Computed properties of ZrPtS2Te2 (P3m1)

This crystal was modelled from SnPtS2Te2 (P3m1; itself made from SnS2 by substitution) by replacing Sn by Zr.

Method
Structure relaxed by rVV10 in our DFT code. Relaxed separately: r2SCAN+rVV10 (our DFT code).

Computing times, on virtual CPUs of a shared AMD EPYC server
Method | k-points | One run
rVV10 (our DFT code) | 12×12×4 | 50 s on 1 CPU
r2SCAN+SOC (VASP) | 12×12×4 | not given
r2SCAN+rVV10 (our DFT code) | 12×12×4 | 54 s on 1 CPU
MVS (VASP) | 12×12×4 | not given
HSE06 (our DFT code) | 11×11×4 | 60 s on 8 CPUs
HSE06 (VASP) | 12×12×4 | not given
One run is the wall time to compute the 6-atom cell from scratch, at fixed geometry with those k-points, plus any analysis of its bands, orbitals and charges, which differs between methods. HSE06 (VASP) takes its exact exchange from every second k-point along each axis.

The formation energy's elemental references include the S8 molecule. The geometry comes from the rVV10 functional, which tends to make lattice constants too large, by up to about 3%.

Structure
The crystal is trigonal (P3m1). Its primitive cell in extended XYZ format, in Å:
6
Lattice="1.9305 -3.3437 0 1.9305 3.3437 0 0 0 12.0957" pbc="T T T"
S 1.93 -1.115 8.967
S 0 0 6.165
Zr 1.93 1.115 7.566
Te 1.93 1.115 3.043
Te 0 0 12.062
Pt 1.93 -1.115 1.508

Zr has 6 S at 2.63 Å.

Properties
Formation energy (eV/atom): rVV10 gives −0.962, r2SCAN+rVV10 gives −1.100
Volume per atom (Å³): rVV10 gives 26.03, r2SCAN+rVV10 gives 25.58
Bulk modulus (GPa): rVV10 gives 34, r2SCAN+rVV10 gives 32
Shear modulus (GPa): rVV10 gives 15, r2SCAN+rVV10 gives 17
Highest TO phonon at Γ (cm⁻¹): rVV10 gives 286, r2SCAN+rVV10 gives 309

It has no band gap in rVV10. It has none in HSE06 either.

Stability
At 0 K, rVV10 finds no imaginary vibration at the zone centre.